Crystal record: Sr2ZrMnO6 (Fm-3m)

The starting structure is Materials Project mp-1080730.

Method
VASP relaxed the atoms and the lattice in PBE+U, with PBE PAW potentials (O, Mn_pv, Sr_sv, Zr_sv), a 520 eV cutoff, Gaussian smearing of 0.05 eV, U = 3.9 eV on Mn d and 5×5×5 k-points along the computed cell's own vectors. r2SCAN was run once at that geometry, with no U, from the same starting spins. The spins are collinear and spin–orbit coupling is left out, so no moment has an orbital part. An atom's moment is the part within a sphere round it, so the atoms' moments needn't add up to the cell's. In a test, such moments on V to Ni lay typically 0.2 to 0.4 μB from measured ordered moments. In a test, a search of spin orders like the one below ended with antiparallel spins for three in four known antiferromagnets, and with parallel ones for seven in eight ferromagnets.

Computing times, on virtual CPUs of a shared Intel Xeon server
Method | k-points | Work | Runs | Total CPU time
PBE+U (VASP) | 5×5×5 | 1 cell of 20 atoms, relaxed | 7 | 89 min
r2SCAN (VASP) | 5×5×5 | 1 cell of 20 atoms, fixed geometry | 1 | 40 min
A total includes any relaxation, mostly from another method's geometry, and further runs for band edges, spin states, other properties or references, whose cells and meshes can differ.

The PBE+U formation energy is against the pure elements, each relaxed by the same method but with no U on Mn. It includes the fitted corrections of Wang et al. (2021) that the Materials Project uses: −0.687 eV for each O and −1.668 eV for each Mn. In a test on known compounds, such values lay typically 0.05 eV per atom from measured enthalpies, and over 0.18 in one case of ten. It doesn't show whether the crystal is stable against other compounds.

Structure
The crystal is cubic (Fm-3m). Its 20-atom cell in JSON:
{"lattice_angstrom": [[0.0, 3.9987, 3.9987], [3.9987, -3.9987, 0.0], [3.9987, 7.9974, -3.9987]], "species": ["O", "O", "O", "O", "O", "O", "O", "O", "O", "O", "O", "O", "Mn", "Mn", "Sr", "Sr", "Sr", "Sr", "Zr", "Zr"], "fractional": [[0.3798, 0.6202, 0.3798], [0.6395, 0.8798, 0.1202], [0.3798, 0.1395, 0.3798], [0.1202, 0.8798, 0.1202], [0.8605, 0.6202, 0.3798], [0.1202, 0.3605, 0.1202], [0.8798, 0.1202, 0.8798], [0.1395, 0.3798, 0.6202], [0.8798, 0.6395, 0.8798], [0.6202, 0.3798, 0.6202], [0.3605, 0.1202, 0.8798], [0.6202, 0.8605, 0.6202], [0.0, 0.0, 0.0], [0.5, 0.5, 0.5], [0.875, 0.125, 0.375], [0.625, 0.375, 0.125], [0.375, 0.625, 0.875], [0.125, 0.875, 0.625], [0.25, 0.75, 0.25], [0.75, 0.25, 0.75]]}

Spin moments in μB, in the same order of atoms:
PBE+U: 0.02 −0.02 0.02 −0.02 0.02 −0.02 −0.02 0.02 −0.02 0.02 −0.02 0.02 3.01 −3.01 0.00 0.00 0.00 0.00 0.00 0.00
r2SCAN: −0.01 0.01 −0.01 0.01 −0.01 0.01 0.01 −0.01 0.01 −0.01 0.01 −0.01 2.81 −2.81 0.00 0.00 0.00 0.00 0.00 0.00

Results
Net spin moment of the 20-atom cell: PBE+U gives 0.00 μB, r2SCAN gives 0.00 μB
Formation energy: PBE+U gives −3.118 eV/atom
Volume: PBE+U gives 12.79 Å³ per atom

In PBE+U the state given has antiparallel spins that cancel, and a gap at the computed k-points. Its spins started with sizes of 5 μB on Mn. The cell was doubled to hold this order. The crystal was first relaxed from a start with parallel spins, and two other patterns of signs were then tried at that geometry. The lower lay 15 meV per atom of Mn below the first state, so it was relaxed in its turn and is the one given. The first had parallel spins, with a net moment of 6.00 μB for this cell. An order that wasn't tried may lie lower. The relaxation kept the symmetry of the atoms and their starting spins. Any distortions of under 0.02 Å were then averaged out.

Experiment
The measured lattice constant a is 7.84 Å (Roa-Rojas et al., 2009), while PBE+U gives 7.997 Å.